Relaxed structures: Ta2IrAl5

A uniaxial stress strained Ta2IrAl5 along [010]. Positive strain is tensile. Indices refer to the conventional cell of the ordered crystal (C2/m). On the cubic axes of the simpler crystal in which Al and Ta aren't told apart, [010] is of the type <110>. The atoms and the rest of the lattice relaxed, so that the only stress is the imposed one.

Ta2IrAl5 (C2/m), +1.2% uniaxial strain along [010], relaxed in r2SCAN:
{"group": "C2/m", "cell": {"a": 9.75, "b": 5.679, "c": 5.516, "beta": 123.94}, "sites": [["Al", "2a", 0, 0, 0], ["Al", "2b", 0, 0.5, 0], ["Al", "2d", 0, 0.5, 0.5], ["Al", "4f", 0.25, 0.25, 0.5], ["Ir", "2c", 0, 0, 0.5], ["Ta", "4e", 0.25, 0.25, 0]]}

Ta2IrAl5 (C2/m), +1.2% uniaxial strain along [010], relaxed in PBEsol:
{"group": "C2/m", "cell": {"a": 9.73, "b": 5.671, "c": 5.504, "beta": 124.01}, "sites": [["Al", "2a", 0, 0, 0], ["Al", "2b", 0, 0.5, 0], ["Al", "2d", 0, 0.5, 0.5], ["Al", "4f", 0.25, 0.25, 0.5], ["Ir", "2c", 0, 0, 0.5], ["Ta", "4e", 0.25, 0.25, 0]]}

Ta2IrAl5 (C2/m), +1.2% uniaxial strain along [010], relaxed in HSE06:
{"group": "C2/m", "cell": {"a": 9.756, "b": 5.694, "c": 5.506, "beta": 123.9}, "sites": [["Al", "2a", 0, 0, 0], ["Al", "2b", 0, 0.5, 0], ["Al", "2d", 0, 0.5, 0.5], ["Al", "4f", 0.25, 0.25, 0.5], ["Ir", "2c", 0, 0, 0.5], ["Ta", "4e", 0.25, 0.25, 0]]}

Ta2IrAl5 (C2/m), +2.4% uniaxial strain along [010], relaxed in r2SCAN:
{"group": "C2/m", "cell": {"a": 9.717, "b": 5.746, "c": 5.512, "beta": 124.1}, "sites": [["Al", "2a", 0, 0, 0], ["Al", "2b", 0, 0.5, 0], ["Al", "2d", 0, 0.5, 0.5], ["Al", "4f", 0.25, 0.25, 0.5], ["Ir", "2c", 0, 0, 0.5], ["Ta", "4e", 0.25, 0.25, 0]]}

Ta2IrAl5 (C2/m), +2.4% uniaxial strain along [010], relaxed in PBEsol:
{"group": "C2/m", "cell": {"a": 9.697, "b": 5.738, "c": 5.499, "beta": 124.18}, "sites": [["Al", "2a", 0, 0, 0], ["Al", "2b", 0, 0.5, 0], ["Al", "2d", 0, 0.5, 0.5], ["Al", "4f", 0.25, 0.25, 0.5], ["Ir", "2c", 0, 0, 0.5], ["Ta", "4e", 0.25, 0.25, 0]]}

Ta2IrAl5 (C2/m), +2.4% uniaxial strain along [010], relaxed in HSE06:
{"group": "C2/m", "cell": {"a": 9.726, "b": 5.761, "c": 5.5, "beta": 124.04}, "sites": [["Al", "2a", 0, 0, 0], ["Al", "2b", 0, 0.5, 0], ["Al", "2d", 0, 0.5, 0.5], ["Al", "4f", 0.25, 0.25, 0.5], ["Ir", "2c", 0, 0, 0.5], ["Ta", "4e", 0.25, 0.25, 0]]}

Ta2IrAl5 (C2/m), +3.6% uniaxial strain along [010], relaxed in r2SCAN:
{"group": "C2/m", "cell": {"a": 9.683, "b": 5.813, "c": 5.507, "beta": 124.26}, "sites": [["Al", "2a", 0, 0, 0], ["Al", "2b", 0, 0.5, 0], ["Al", "2d", 0, 0.5, 0.5], ["Al", "4f", 0.25, 0.25, 0.5], ["Ir", "2c", 0, 0, 0.5], ["Ta", "4e", 0.25, 0.25, 0]]}

Ta2IrAl5 (C2/m), +3.6% uniaxial strain along [010], relaxed in PBEsol:
{"group": "C2/m", "cell": {"a": 9.663, "b": 5.806, "c": 5.494, "beta": 124.35}, "sites": [["Al", "2a", 0, 0, 0], ["Al", "2b", 0, 0.5, 0], ["Al", "2d", 0, 0.5, 0.5], ["Al", "4f", 0.25, 0.25, 0.5], ["Ir", "2c", 0, 0, 0.5], ["Ta", "4e", 0.25, 0.25, 0]]}

Ta2IrAl5 (C2/m), +3.6% uniaxial strain along [010], relaxed in HSE06:
{"group": "C2/m", "cell": {"a": 9.695, "b": 5.829, "c": 5.494, "beta": 124.17}, "sites": [["Al", "2a", 0, 0, 0], ["Al", "2b", 0, 0.5, 0], ["Al", "2d", 0, 0.5, 0.5], ["Al", "4f", 0.25, 0.25, 0.5], ["Ir", "2c", 0, 0, 0.5], ["Ta", "4e", 0.25, 0.25, 0]]}

Ta2IrAl5 (C2/m), +3.6% uniaxial strain along [010], other dimensions held, relaxed in r2SCAN:
{"group": "C2/m", "cell": {"a": 9.781, "b": 5.813, "c": 5.521, "beta": 123.76}, "sites": [["Al", "2a", 0, 0, 0], ["Al", "2b", 0, 0.5, 0], ["Al", "2d", 0, 0.5, 0.5], ["Al", "4f", 0.25, 0.25, 0.5], ["Ir", "2c", 0, 0, 0.5], ["Ta", "4e", 0.25, 0.25, 0]]}

Ta2IrAl5 (C2/m), +3.6% uniaxial strain along [010], other dimensions held, relaxed in PBEsol:
{"group": "C2/m", "cell": {"a": 9.761, "b": 5.806, "c": 5.51, "beta": 123.85}, "sites": [["Al", "2a", 0, 0, 0], ["Al", "2b", 0, 0.5, 0], ["Al", "2d", 0, 0.5, 0.5], ["Al", "4f", 0.25, 0.25, 0.5], ["Ir", "2c", 0, 0, 0.5], ["Ta", "4e", 0.25, 0.25, 0]]}

Ta2IrAl5 (C2/m), +3.6% uniaxial strain along [010], other dimensions held, relaxed in HSE06:
{"group": "C2/m", "cell": {"a": 9.785, "b": 5.829, "c": 5.512, "beta": 123.75}, "sites": [["Al", "2a", 0, 0, 0], ["Al", "2b", 0, 0.5, 0], ["Al", "2d", 0, 0.5, 0.5], ["Al", "4f", 0.25, 0.25, 0.5], ["Ir", "2c", 0, 0, 0.5], ["Ta", "4e", 0.25, 0.25, 0]]}
